Relaxed structures: Na2GeMoN4

In Na2GeMoN4, every Na atom was replaced by Li, K or Ag. Each began in the structure of Na2GeMoN4, and the atoms and the lattice relaxed within its symmetry.

Na2GeMoN4 (I-4), relaxed in SOGGA (VASP):
{"group": "I-4", "cell": {"a": 5.224, "c": 8.261}, "sites": [["Ge", "2b", 0, 0, 0.5], ["Mo", "2c", 0, 0.5, 0.25], ["N", "8g", 0.1522, 0.2481, 0.3742], ["Na", "2a", 0, 0, 0], ["Na", "2d", 0, 0.5, 0.75]]}

Na2GeMoN4 (I-4), relaxed in r2SCAN+rVV10 (our DFT code):
{"group": "I-4", "cell": {"a": 5.22, "c": 8.211}, "sites": [["Ge", "2b", 0, 0, 0.5], ["Mo", "2c", 0, 0.5, 0.25], ["N", "8g", 0.1549, 0.2482, 0.3746], ["Na", "2a", 0, 0, 0], ["Na", "2d", 0, 0.5, 0.75]]}

Li2GeMoN4 (I-4), relaxed in PBEsol (our DFT code):
{"group": "I-4", "cell": {"a": 4.674, "c": 8.621}, "sites": [["Ge", "2b", 0, 0, 0.5], ["Li", "2a", 0, 0, 0], ["Li", "2d", 0, 0.5, 0.75], ["Mo", "2c", 0, 0.5, 0.25], ["N", "8g", 0.2041, 0.2478, 0.3735]]}

Li2GeMoN4 (I-4), relaxed in r2SCAN (our DFT code):
{"group": "I-4", "cell": {"a": 4.688, "c": 8.615}, "sites": [["Ge", "2b", 0, 0, 0.5], ["Li", "2a", 0, 0, 0], ["Li", "2d", 0, 0.5, 0.75], ["Mo", "2c", 0, 0.5, 0.25], ["N", "8g", 0.2023, 0.2475, 0.3738]]}

Li2GeMoN4 (I-4), relaxed in SOGGA (VASP):
{"group": "I-4", "cell": {"a": 4.661, "c": 8.599}, "sites": [["Ge", "2b", 0, 0, 0.5], ["Li", "2a", 0, 0, 0], ["Li", "2d", 0, 0.5, 0.75], ["Mo", "2c", 0, 0.5, 0.25], ["N", "8g", 0.2048, 0.2476, 0.3736]]}

Li2GeMoN4 (I-4), relaxed in r2SCAN+rVV10 (our DFT code):
{"group": "I-4", "cell": {"a": 4.665, "c": 8.608}, "sites": [["Ge", "2b", 0, 0, 0.5], ["Li", "2a", 0, 0, 0], ["Li", "2d", 0, 0.5, 0.75], ["Mo", "2c", 0, 0.5, 0.25], ["N", "8g", 0.2048, 0.2475, 0.3739]]}

K2GeMoN4 (I-4), relaxed in PBEsol (our DFT code):
{"group": "I-4", "cell": {"a": 5.677, "c": 8.165}, "sites": [["Ge", "2b", 0, 0, 0.5], ["K", "2a", 0, 0, 0], ["K", "2d", 0, 0.5, 0.75], ["Mo", "2c", 0, 0.5, 0.25], ["N", "8g", 0.1031, 0.2501, 0.3756]]}

K2GeMoN4 (I-4), relaxed in r2SCAN (our DFT code):
{"group": "I-4", "cell": {"a": 5.704, "c": 8.138}, "sites": [["Ge", "2b", 0, 0, 0.5], ["K", "2a", 0, 0, 0], ["K", "2d", 0, 0.5, 0.75], ["Mo", "2c", 0, 0.5, 0.25], ["N", "8g", 0.0998, 0.2499, 0.3761]]}

K2GeMoN4 (I-4), relaxed in SOGGA (VASP):
{"group": "I-4", "cell": {"a": 5.675, "c": 8.139}, "sites": [["Ge", "2b", 0, 0, 0.5], ["K", "2a", 0, 0, 0], ["K", "2d", 0, 0.5, 0.75], ["Mo", "2c", 0, 0.5, 0.25], ["N", "8g", 0.1021, 0.2499, 0.3758]]}

K2GeMoN4 (I-4), relaxed in r2SCAN+rVV10 (our DFT code):
{"group": "I-4", "cell": {"a": 5.688, "c": 8.071}, "sites": [["Ge", "2b", 0, 0, 0.5], ["K", "2a", 0, 0, 0], ["K", "2d", 0, 0.5, 0.75], ["Mo", "2c", 0, 0.5, 0.25], ["N", "8g", 0.1037, 0.2501, 0.3764]]}

Ag2GeMoN4 (I-4), relaxed in PBEsol (our DFT code):
{"group": "I-4", "cell": {"a": 4.931, "c": 8.768}, "sites": [["Ag", "2a", 0, 0, 0], ["Ag", "2d", 0, 0.5, 0.75], ["Ge", "2b", 0, 0, 0.5], ["Mo", "2c", 0, 0.5, 0.25], ["N", "8g", 0.1724, 0.2462, 0.3747]]}

Ag2GeMoN4 (I-4), relaxed in r2SCAN (our DFT code):
{"group": "I-4", "cell": {"a": 5.021, "c": 8.671}, "sites": [["Ag", "2a", 0, 0, 0], ["Ag", "2d", 0, 0.5, 0.75], ["Ge", "2b", 0, 0, 0.5], ["Mo", "2c", 0, 0.5, 0.25], ["N", "8g", 0.1637, 0.246, 0.3746]]}

Ag2GeMoN4 (I-4), relaxed in SOGGA (VASP):
{"group": "I-4", "cell": {"a": 4.909, "c": 8.743}, "sites": [["Ag", "2a", 0, 0, 0], ["Ag", "2d", 0, 0.5, 0.75], ["Ge", "2b", 0, 0, 0.5], ["Mo", "2c", 0, 0.5, 0.25], ["N", "8g", 0.1736, 0.2459, 0.3749]]}

Ag2GeMoN4 (I-4), relaxed in r2SCAN+rVV10 (our DFT code):
{"group": "I-4", "cell": {"a": 5.0, "c": 8.648}, "sites": [["Ag", "2a", 0, 0, 0], ["Ag", "2d", 0, 0.5, 0.75], ["Ge", "2b", 0, 0, 0.5], ["Mo", "2c", 0, 0.5, 0.25], ["N", "8g", 0.166, 0.2459, 0.3748]]}

Ag2GeMoN4 (I-4), held on the lattice of Na2GeMoN4, relaxed in HSE06 (our DFT code):
{"group": "I-4", "cell": {"a": 5.228, "c": 8.285}, "sites": [["Ag", "2a", 0, 0, 0], ["Ag", "2d", 0, 0.5, 0.75], ["Ge", "2b", 0, 0, 0.5], ["Mo", "2c", 0, 0.5, 0.25], ["N", "8g", 0.1526, 0.2479, 0.374]]}

Ag2GeMoN4 (I-4), held on the lattice of Na2GeMoN4, relaxed in PBEsol (our DFT code):
{"group": "I-4", "cell": {"a": 5.225, "c": 8.302}, "sites": [["Ag", "2a", 0, 0, 0], ["Ag", "2d", 0, 0.5, 0.75], ["Ge", "2b", 0, 0, 0.5], ["Mo", "2c", 0, 0.5, 0.25], ["N", "8g", 0.1615, 0.2471, 0.3738]]}

Ag2GeMoN4 (I-4), held on the lattice of Na2GeMoN4, relaxed in r2SCAN (our DFT code):
{"group": "I-4", "cell": {"a": 5.234, "c": 8.257}, "sites": [["Ag", "2a", 0, 0, 0], ["Ag", "2d", 0, 0.5, 0.75], ["Ge", "2b", 0, 0, 0.5], ["Mo", "2c", 0, 0.5, 0.25], ["N", "8g", 0.1571, 0.2468, 0.3744]]}

Ag2GeMoN4 (I-4), held on the lattice of Na2GeMoN4, relaxed in SOGGA (VASP):
{"group": "I-4", "cell": {"a": 5.224, "c": 8.261}, "sites": [["Ag", "2a", 0, 0, 0], ["Ag", "2d", 0, 0.5, 0.75], ["Ge", "2b", 0, 0, 0.5], ["Mo", "2c", 0, 0.5, 0.25], ["N", "8g", 0.1619, 0.2468, 0.3739]]}

Ag2GeMoN4 (I-4), held on the lattice of Na2GeMoN4, relaxed in r2SCAN+rVV10 (our DFT code):
{"group": "I-4", "cell": {"a": 5.22, "c": 8.21}, "sites": [["Ag", "2a", 0, 0, 0], ["Ag", "2d", 0, 0.5, 0.75], ["Ge", "2b", 0, 0, 0.5], ["Mo", "2c", 0, 0.5, 0.25], ["N", "8g", 0.1596, 0.2467, 0.3745]]}
